Relaxed structures: MgPb2SnS4

One point defect at a time was put into MgPb2SnS4: Pb vacancy; Mg interstitial. The perfect cell has 32 atoms. Its lattice was held, and the atoms relaxed.

A neutral Pb vacancy in MgPb2SnS4 (P-1), 32-atom cell, relaxed in r2SCAN:
31
Lattice="-6.7912 6.0738 0.0321 -5.5229 -2.0246 -6.9528 -1.268 -8.0983 6.9848" pbc="T T T"
Pb -9.19 0.059 -5.1
S -11.318 1.928 -4.503
Mg -6.157 -2.047 -3.465
S -7.745 -4.077 -2.695
S -7.786 -0.167 -2.704
S -7.772 4.239 -2.347
Pb -9.832 -1.932 -1.811
Pb -3.064 -0.056 -1.763
S -5.077 -6.115 -1.078
S -5.051 -2.027 -1.075
S -5.255 2.217 -0.956
S -11.895 -4.18 -0.678
Sn -6.645 -4.048 -0.223
Sn -6.755 -8.006 -0.09
Sn -6.825 -0.056 -0.044
Sn -6.85 4.016 0.094
S -1.622 -0.225 1.038
S -8.447 2.157 1.011
S -8.625 -2.002 1.147
S -8.597 -6.052 1.262
Pb -3.693 -2.092 1.7
Pb -3.699 -6.096 1.75
Pb -10.479 -4.076 1.894
S -5.738 -7.979 2.787
S -5.815 -0.062 2.799
S -5.839 -3.991 2.872
Mg -7.394 1.985 3.43
Mg -7.384 -6.028 3.531
Mg -7.453 -2.016 3.516
S -2.273 -6.048 4.25
Pb -4.427 -4.031 5.203

A neutral Pb vacancy in MgPb2SnS4 (P-1), 32-atom cell, relaxed in PBEsol:
31
Lattice="-6.7126 6.019 0.0217 -5.4691 -2.0061 -6.8767 -1.243 -8.0251 6.8984" pbc="T T T"
Pb -9.146 0.031 -5.015
S -11.239 2.023 -4.289
Mg -6.07 -2.008 -3.421
Mg -6.122 2.016 -3.395
S -7.712 -4.006 -2.618
S -7.607 -0.068 -2.639
S -7.672 4.107 -2.626
Pb -3.014 -0.068 -1.759
Pb -9.759 -1.936 -1.748
S -5.043 -6.044 -0.995
S -11.684 -3.996 -0.954
S -5.026 -1.955 -0.954
S -5.011 2.033 -0.957
Sn -6.707 -0.024 -0.054
Sn -6.658 -7.984 -0.043
Sn -6.667 -4.002 -0.04
Sn -6.766 3.985 0.107
S -8.45 -1.988 1.016
S -1.759 -0.055 1.022
S -8.449 -6.058 1.065
S -8.395 2.035 1.079
Pb -3.646 -6 1.717
Pb -3.649 -2.051 1.71
Pb -10.372 -4.061 1.883
S -5.67 -8.01 2.658
S -5.744 -4.054 2.692
S -5.75 -0.029 2.666
Mg -7.331 2.018 3.446
Mg -7.344 -2.028 3.482
S -2.248 -6.002 4.251
Pb -4.317 -3.996 5.141

A neutral Mg interstitial in MgPb2SnS4 (P-1), 32-atom cell, relaxed in r2SCAN:
33
Lattice="-6.7912 6.0738 0.0321 -5.5229 -2.0246 -6.9528 -1.268 -8.0983 6.9848" pbc="T T T"
S -7.188 -1.684 -5.916
Pb -9.386 0.003 -5.037
S -11.362 2.158 -4.42
Mg -6.205 -1.948 -3.541
Mg -6.299 1.732 -3.166
S -7.713 -4.012 -2.972
S -7.873 -0.105 -2.52
Pb -9.732 2.222 -1.865
Pb -9.923 -2.116 -1.716
Pb -3.073 0.066 -1.643
S -11.568 0.199 -1.349
S -5.124 -2.128 -1.151
S -4.992 2.138 -1
S -12.015 -3.947 -0.899
Sn -6.554 -4.171 -0.738
Sn -6.987 4.16 -0.061
Sn -6.868 -0.061 0.131
Sn -6.881 -7.841 0.241
S -8.539 -1.885 1.117
S -8.615 1.895 1.06
S -8.716 -6.147 1.41
Pb -3.664 -1.968 1.506
Pb -3.79 -6.011 1.84
Pb -10.855 -3.964 1.785
Mg -7.65 -4.017 1.827
S -5.437 -3.843 2.729
S -5.849 -0.03 2.825
S -5.852 -8.073 2.893
Mg -7.459 1.971 3.381
Mg -7.581 -1.629 3.735
S -8.792 -3.898 4.027
S -2.414 -5.902 4.348
Pb -4.496 -3.92 5.307

A neutral Mg interstitial in MgPb2SnS4 (P-1), 32-atom cell, relaxed in PBEsol:
33
Lattice="-6.7126 6.019 0.0217 -5.4691 -2.0061 -6.8767 -1.243 -8.0251 6.8984" pbc="T T T"
Pb -9.242 -0.072 -5.021
S -11.236 2.049 -4.316
Mg -6.115 -1.945 -3.544
Mg -6.184 1.778 -3.165
S -7.627 -4.001 -2.986
S -7.731 -0.116 -2.524
Pb -9.642 2.047 -1.856
Pb -3.028 0.099 -1.716
Pb -9.718 -2.127 -1.649
S -4.794 -5.943 -1.231
S -4.981 -2.07 -1.158
S -4.902 2.126 -0.973
S -11.848 -3.862 -0.882
Sn -6.505 -4.076 -0.717
Sn -6.799 4.064 -0.023
Sn -6.788 -7.807 0.091
Sn -6.716 -0.014 0.103
S -8.503 1.988 0.932
S -1.667 0.197 0.968
S -8.526 -1.789 1.12
S -8.623 -6.105 1.339
Pb -3.72 -1.906 1.519
Pb -3.799 -5.878 1.79
Pb -10.739 -3.947 1.777
Mg -7.684 -3.943 1.792
S -5.762 -7.958 2.758
S -5.52 -3.78 2.782
S -5.762 -0.013 2.795
Mg -7.353 1.97 3.315
Mg -7.452 -1.649 3.681
S -8.81 -3.877 4.07
S -2.369 -5.818 4.283
Pb -4.348 -3.82 5.289
